Relaxed structures: TiNiGa

Biaxial strain was applied to TiNiGa in the (10-10) plane. Positive strain is tensile. The atoms and the rest of the lattice relaxed, so that the only stress is the imposed one.

TiNiGa (P-62m), relaxed in r2SCAN:
{"group": "P-62m", "cell": {"a": 6.738, "c": 3.118}, "sites": [["Ga", "3g", 0, 0.2724, 0.5], ["Ni", "1a", 0, 0, 0], ["Ni", "2d", "1/3", "2/3", 0.5], ["Ti", "3f", 0, 0.6068, 0]]}

TiNiGa (P-62m), relaxed in r2SCAN+SOC:
{"group": "P-62m", "cell": {"a": 6.718, "c": 3.139}, "sites": [["Ga", "3g", 0, 0.2714, 0.5], ["Ni", "1a", 0, 0, 0], ["Ni", "2d", "1/3", "2/3", 0.5], ["Ti", "3f", 0, 0.6057, 0]]}

TiNiGa (P-62m), relaxed in HSE06:
{"group": "P-62m", "cell": {"a": 6.706, "c": 3.147}, "sites": [["Ga", "3g", 0, 0.2694, 0.5], ["Ni", "1a", 0, 0, 0], ["Ni", "2d", "1/3", "2/3", 0.5], ["Ti", "3f", 0, 0.6035, 0]]}

TiNiGa (P-62m), -1% biaxial strain in the (10-10) plane, relaxed in r2SCAN:
{"group": "Amm2", "cell": {"a": 3.087, "b": 11.767, "c": 6.67}, "sites": [["Ga", "2b", 0.5, 0, 0.7273], ["Ga", "4e", 0.5, 0.1368, 0.1362], ["Ni", "2a", 0, 0, 0.0013], ["Ni", "4e", 0.5, 0.1668, 0.5007], ["Ti", "2a", 0, 0, 0.3923], ["Ti", "4d", 0, 0.196, 0.8026]]}

TiNiGa (P-62m), -1% biaxial strain in the (10-10) plane, relaxed in PBEsol:
{"group": "Amm2", "cell": {"a": 3.057, "b": 11.737, "c": 6.654}, "sites": [["Ga", "2b", 0.5, 0, 0.7261], ["Ga", "4e", 0.5, 0.1373, 0.1367], ["Ni", "2a", 0, 0, 0.0013], ["Ni", "4e", 0.5, 0.1668, 0.5007], ["Ti", "2a", 0, 0, 0.3918], ["Ti", "4d", 0, 0.1958, 0.803]]}

TiNiGa (P-62m), -1% biaxial strain in the (10-10) plane, relaxed in r2SCAN+SOC:
{"group": "Amm2", "cell": {"a": 3.108, "b": 11.731, "c": 6.65}, "sites": [["Ga", "2b", 0.5, 0, 0.7283], ["Ga", "4e", 0.5, 0.1363, 0.1357], ["Ni", "2a", 0, 0, 0.0013], ["Ni", "4e", 0.5, 0.1668, 0.5007], ["Ti", "2a", 0, 0, 0.3936], ["Ti", "4d", 0, 0.1965, 0.802]]}

TiNiGa (P-62m), -1% biaxial strain in the (10-10) plane, relaxed in HSE06:
{"group": "Amm2", "cell": {"a": 3.118, "b": 11.715, "c": 6.637}, "sites": [["Ga", "2b", 0.5, 0, 0.7304], ["Ga", "4e", 0.5, 0.1354, 0.1347], ["Ni", "2a", 0, 0, 0.0015], ["Ni", "4e", 0.5, 0.1668, 0.5009], ["Ti", "2a", 0, 0, 0.3953], ["Ti", "4d", 0, 0.1974, 0.8008]]}

TiNiGa (P-62m), -0.5% biaxial strain in the (10-10) plane, relaxed in r2SCAN:
{"group": "Amm2", "cell": {"a": 3.102, "b": 11.719, "c": 6.704}, "sites": [["Ga", "2b", 0.5, 0, 0.7275], ["Ga", "4e", 0.5, 0.1365, 0.1362], ["Ni", "2a", 0, 0, 0.0007], ["Ni", "4e", 0.5, 0.1667, 0.5004], ["Ti", "2a", 0, 0, 0.3928], ["Ti", "4d", 0, 0.1963, 0.803]]}

TiNiGa (P-62m), -0.5% biaxial strain in the (10-10) plane, relaxed in PBEsol:
{"group": "Amm2", "cell": {"a": 3.072, "b": 11.689, "c": 6.688}, "sites": [["Ga", "2b", 0.5, 0, 0.7263], ["Ga", "4e", 0.5, 0.1371, 0.1367], ["Ni", "2a", 0, 0, 0.0006], ["Ni", "4e", 0.5, 0.1667, 0.5003], ["Ti", "2a", 0, 0, 0.3922], ["Ti", "4d", 0, 0.196, 0.8034]]}

TiNiGa (P-62m), -0.5% biaxial strain in the (10-10) plane, relaxed in r2SCAN+SOC:
{"group": "Amm2", "cell": {"a": 3.123, "b": 11.683, "c": 6.684}, "sites": [["Ga", "2b", 0.5, 0, 0.7285], ["Ga", "4e", 0.5, 0.136, 0.1357], ["Ni", "2a", 0, 0, 0.0007], ["Ni", "4e", 0.5, 0.1667, 0.5004], ["Ti", "2a", 0, 0, 0.3939], ["Ti", "4d", 0, 0.1968, 0.8024]]}

TiNiGa (P-62m), -0.5% biaxial strain in the (10-10) plane, relaxed in HSE06:
{"group": "Amm2", "cell": {"a": 3.134, "b": 11.663, "c": 6.67}, "sites": [["Ga", "2b", 0.5, 0, 0.7306], ["Ga", "4e", 0.5, 0.1351, 0.1347], ["Ni", "2a", 0, 0, 0.0008], ["Ni", "4e", 0.5, 0.1667, 0.5005], ["Ti", "2a", 0, 0, 0.3961], ["Ti", "4d", 0, 0.1979, 0.8012]]}

TiNiGa (P-62m), +0.5% biaxial strain in the (10-10) plane, relaxed in r2SCAN:
{"group": "Amm2", "cell": {"a": 3.134, "b": 11.621, "c": 6.771}, "sites": [["Ga", "2b", 0.5, 0, 0.7278], ["Ga", "4e", 0.5, 0.1358, 0.1362], ["Ni", "2a", 0, 0, 0.9993], ["Ni", "4e", 0.5, 0.1666, 0.4996], ["Ti", "2a", 0, 0, 0.3937], ["Ti", "4d", 0, 0.197, 0.8038]]}

TiNiGa (P-62m), +0.5% biaxial strain in the (10-10) plane, relaxed in PBEsol:
{"group": "Amm2", "cell": {"a": 3.103, "b": 11.594, "c": 6.755}, "sites": [["Ga", "2b", 0.5, 0, 0.7267], ["Ga", "4e", 0.5, 0.1364, 0.1368], ["Ni", "2a", 0, 0, 0.9994], ["Ni", "4e", 0.5, 0.1666, 0.4997], ["Ti", "2a", 0, 0, 0.3931], ["Ti", "4d", 0, 0.1966, 0.804]]}

TiNiGa (P-62m), +0.5% biaxial strain in the (10-10) plane, relaxed in r2SCAN+SOC:
{"group": "Amm2", "cell": {"a": 3.155, "b": 11.588, "c": 6.751}, "sites": [["Ga", "2b", 0.5, 0, 0.7287], ["Ga", "4e", 0.5, 0.1354, 0.1358], ["Ni", "2a", 0, 0, 0.9993], ["Ni", "4e", 0.5, 0.1666, 0.4996], ["Ti", "2a", 0, 0, 0.3947], ["Ti", "4d", 0, 0.1975, 0.8033]]}

TiNiGa (P-62m), +0.5% biaxial strain in the (10-10) plane, relaxed in HSE06:
{"group": "Amm2", "cell": {"a": 3.166, "b": 11.561, "c": 6.737}, "sites": [["Ga", "2b", 0.5, 0, 0.7307], ["Ga", "4e", 0.5, 0.1343, 0.1347], ["Ni", "2a", 0, 0, 0.9992], ["Ni", "4e", 0.5, 0.1667, 0.4995], ["Ti", "2a", 0, 0, 0.3973], ["Ti", "4d", 0, 0.1989, 0.8022]]}

TiNiGa (P-62m), +1% biaxial strain in the (10-10) plane, relaxed in r2SCAN:
{"group": "Amm2", "cell": {"a": 3.149, "b": 11.572, "c": 6.805}, "sites": [["Ga", "2b", 0.5, 0, 0.7279], ["Ga", "4e", 0.5, 0.1355, 0.1362], ["Ni", "2a", 0, 0, 0.9986], ["Ni", "4e", 0.5, 0.1666, 0.4992], ["Ti", "2a", 0, 0, 0.3942], ["Ti", "4d", 0, 0.1974, 0.8042]]}

TiNiGa (P-62m), +1% biaxial strain in the (10-10) plane, relaxed in PBEsol:
{"group": "Amm2", "cell": {"a": 3.119, "b": 11.546, "c": 6.788}, "sites": [["Ga", "2b", 0.5, 0, 0.7268], ["Ga", "4e", 0.5, 0.1361, 0.1369], ["Ni", "2a", 0, 0, 0.9987], ["Ni", "4e", 0.5, 0.1666, 0.4993], ["Ti", "2a", 0, 0, 0.3935], ["Ti", "4d", 0, 0.197, 0.8043]]}

TiNiGa (P-62m), +1% biaxial strain in the (10-10) plane, relaxed in r2SCAN+SOC:
{"group": "Amm2", "cell": {"a": 3.17, "b": 11.541, "c": 6.785}, "sites": [["Ga", "2b", 0.5, 0, 0.7287], ["Ga", "4e", 0.5, 0.1351, 0.1358], ["Ni", "2a", 0, 0, 0.9987], ["Ni", "4e", 0.5, 0.1666, 0.4992], ["Ti", "2a", 0, 0, 0.3951], ["Ti", "4d", 0, 0.1979, 0.8037]]}

TiNiGa (P-62m), +1% biaxial strain in the (10-10) plane, relaxed in HSE06:
{"group": "Amm2", "cell": {"a": 3.181, "b": 11.513, "c": 6.771}, "sites": [["Ga", "2b", 0.5, 0, 0.7307], ["Ga", "4e", 0.5, 0.1339, 0.1348], ["Ni", "2a", 0, 0, 0.9984], ["Ni", "4e", 0.5, 0.1667, 0.499], ["Ti", "2a", 0, 0, 0.3978], ["Ti", "4d", 0, 0.1994, 0.8028]]}

TiNiGa (P-62m), +1% biaxial strain in the (10-10) plane, other dimensions held, relaxed in r2SCAN:
{"group": "Amm2", "cell": {"a": 3.149, "b": 11.67, "c": 6.805}, "sites": [["Ga", "2b", 0.5, 0, 0.7277], ["Ga", "4e", 0.5, 0.1358, 0.1362], ["Ni", "2a", 0, 0, 0.9992], ["Ni", "4e", 0.5, 0.1666, 0.4996], ["Ti", "2a", 0, 0, 0.3937], ["Ti", "4d", 0, 0.197, 0.8039]]}

TiNiGa (P-62m), +1% biaxial strain in the (10-10) plane, other dimensions held, relaxed in PBEsol:
{"group": "Amm2", "cell": {"a": 3.119, "b": 11.641, "c": 6.788}, "sites": [["Ga", "2b", 0.5, 0, 0.7267], ["Ga", "4e", 0.5, 0.1364, 0.1368], ["Ni", "2a", 0, 0, 0.9993], ["Ni", "4e", 0.5, 0.1666, 0.4996], ["Ti", "2a", 0, 0, 0.3931], ["Ti", "4d", 0, 0.1967, 0.8041]]}

TiNiGa (P-62m), +1% biaxial strain in the (10-10) plane, other dimensions held, relaxed in r2SCAN+SOC:
{"group": "Amm2", "cell": {"a": 3.17, "b": 11.635, "c": 6.785}, "sites": [["Ga", "2b", 0.5, 0, 0.7286], ["Ga", "4e", 0.5, 0.1354, 0.1358], ["Ni", "2a", 0, 0, 0.9993], ["Ni", "4e", 0.5, 0.1666, 0.4995], ["Ti", "2a", 0, 0, 0.3947], ["Ti", "4d", 0, 0.1975, 0.8034]]}

TiNiGa (P-62m), +1% biaxial strain in the (10-10) plane, other dimensions held, relaxed in HSE06:
{"group": "Amm2", "cell": {"a": 3.181, "b": 11.611, "c": 6.771}, "sites": [["Ga", "2b", 0.5, 0, 0.7307], ["Ga", "4e", 0.5, 0.1342, 0.1347], ["Ni", "2a", 0, 0, 0.9991], ["Ni", "4e", 0.5, 0.1667, 0.4994], ["Ti", "2a", 0, 0, 0.3974], ["Ti", "4d", 0, 0.1989, 0.8023]]}
